Relaxed structures: InGaO3

Biaxial strain was applied to InGaO3 in the (0001) plane. Positive strain is tensile. The atoms and the rest of the lattice relaxed, so that the only stress is the imposed one.

InGaO3 (R-3), +1.2% biaxial strain in the (0001) plane, relaxed in PBE (VASP):
{"group": "R-3", "cell": {"a": 5.369, "c": 14.174}, "sites": [["Ga", "6c", 0, 0, 0.3518], ["In", "6c", 0, 0, 0.1375], ["O", "18f", 0.0225, 0.7127, 0.2548]]}

InGaO3 (R-3), +2.4% biaxial strain in the (0001) plane, relaxed in PBE (VASP):
{"group": "R-3", "cell": {"a": 5.432, "c": 14.042}, "sites": [["Ga", "6c", 0, 0, 0.3526], ["In", "6c", 0, 0, 0.137], ["O", "18f", 0.0217, 0.3095, 0.2547]]}

InGaO3 (R-3), +3.6% biaxial strain in the (0001) plane, relaxed in PBE (VASP):
{"group": "R-3", "cell": {"a": 5.496, "c": 13.914}, "sites": [["Ga", "6c", 0, 0, 0.3535], ["In", "6c", 0, 0, 0.1365], ["O", "18f", 0.0209, 0.3092, 0.2547]]}

InGaO3 (R-3), +3.6% biaxial strain in the (0001) plane, other dimensions held, relaxed in PBE (VASP):
{"group": "R-3", "cell": {"a": 5.496, "c": 14.312}, "sites": [["Ga", "6c", 0, 0, 0.352], ["In", "6c", 0, 0, 0.1378], ["O", "18f", 0.0209, 0.3092, 0.255]]}
